Computed properties of Sr3Ge2O7 (I4/mmm)

This crystal was built from Sr3Sn2O7 (Cmcm) by replacing Sn by Ge.

Structure relaxed by r2SCAN in the program VASP. Also run on that structure: the hybrid HSE06 (VASP). Relaxed separately: PBEsol (Quantum ESPRESSO) and the machine-learned potential SevenNet-0.

Computing times, on virtual CPUs of a shared Intel Xeon server
Method | k-points | One run
r2SCAN (VASP) | 4×4×4 | not given
r2SCAN (GPAW) | 4×4×4 | 37 min on 8 CPUs
PBEsol (Quantum ESPRESSO) | 4×4×4 | not given
HSE06 (VASP) | 2×2×2 | not given
SevenNet-0 | n/a | under 1 s on 1 CPU
One run is the wall time to compute the 24-atom cell from scratch, at fixed geometry with those k-points, plus any analysis of its bands, orbitals and charges, which differs between methods.

The crystal is tetragonal, I4/mmm (No. 139), with a = 3.829 Å, c = 19.982 Å. Its sites are O 2b (0, 0, 1/2), 8g (0, 1/2, 0.0947), 4e (0, 0, 0.3094); Sr 2a (0, 0, 0), 4e (0, 0, 0.1839); Ge 4e (0, 0, 0.4040). Ge has 6 O at 1.89 to 1.92 Å.

Property | Method and value
Band gap (eV) | r2SCAN gives 2.22, HSE06 gives 3.33, PBEsol gives 1.66
Formation energy (eV/atom) | r2SCAN gives −2.618, PBEsol gives −2.466, SevenNet-0 gives −2.364
Volume per atom (Å³) | r2SCAN gives 12.21, PBEsol gives 12.10, SevenNet-0 gives 12.65
Bulk modulus (GPa) | SevenNet-0 gives 127
Harmonic-mean electron mass (m_e) | r2SCAN gives 0.368
Harmonic-mean hole mass (m_e) | r2SCAN gives 1.44

In r2SCAN the valence edge is mainly O p.

At 0 K, SevenNet-0 finds no imaginary vibration in a supercell of 48 atoms.